Relaxed structures: SnCl2

In SnCl2, one Sn atom in 8 was replaced by Al or Au. All runs used one cell of 24 atoms, in which the atoms and the lattice relaxed.

Al substituting for Sn in SnCl2 (Pnma), 1 in 8, spin-polarized, relaxed in rev-vdW-DF2 (VASP):
24
Lattice="0 -8.3426 0 7.8853 -4.1713 -0.0641 -0.0789 4.1713 9.5184" pbc="T T T"
Sn 6.006 -7.305 0.693
Sn 6.006 -3.123 0.693
Cl 1.268 -7.184 0.871
Cl 1.268 -3.244 0.871
Cl 3.987 -5.214 1.293
Cl 4.032 -9.385 1.639
Cl 7.532 -5.214 2.836
Cl 7.266 -9.385 3.254
Sn 1.848 -6.817 3.842
Sn 1.848 -3.611 3.842
Cl 4.849 -6.817 4.33
Cl 4.849 -3.611 4.33
Al 6.478 -5.214 4.768
Cl 2.935 -1.043 5.431
Sn 5.621 -1.043 5.59
Cl 7.573 -6.839 5.894
Cl 7.573 -3.59 5.894
Cl 1.947 -5.214 6.052
Cl 4.154 -3.14 8.085
Cl 4.154 1.055 8.085
Cl 6.922 -1.043 8.594
Cl 6.774 -5.214 8.724
Sn 2.273 -1.043 8.676
Sn 2.284 -5.214 9.035

Au substituting for Sn in SnCl2 (Pnma), 1 in 8, spin-polarized, relaxed in rev-vdW-DF2 (VASP):
24
Lattice="0.0001 -8.5036 -0.0011 7.8528 -4.2519 -0.2042 -0.268 4.2532 9.3375" pbc="T T T"
Sn 5.862 -7.432 0.587
Sn 5.863 -3.187 0.588
Cl 1.2 -7.302 0.753
Cl 1.201 -3.32 0.752
Cl 3.891 -5.311 1.268
Cl 3.917 -9.563 1.514
Cl 0.008 -1.059 2.837
Cl 7.288 -9.56 3.015
Sn 1.576 -7.422 3.863
Sn 1.572 -3.189 3.866
Cl 4.78 -7.125 4.086
Cl 4.781 -3.493 4.086
Au 6.134 -5.309 5.034
Cl 2.716 -1.055 5.249
Sn 5.74 -1.06 5.257
Cl 2.103 -5.308 5.627
Cl 7.652 -7.134 5.802
Cl 7.652 -3.483 5.802
Cl 3.845 -3.236 7.863
Cl 3.845 1.123 7.864
Cl 6.548 -1.057 8.31
Cl 6.442 -5.31 8.439
Sn 1.911 -1.059 8.545
Sn 2.019 -5.311 8.682
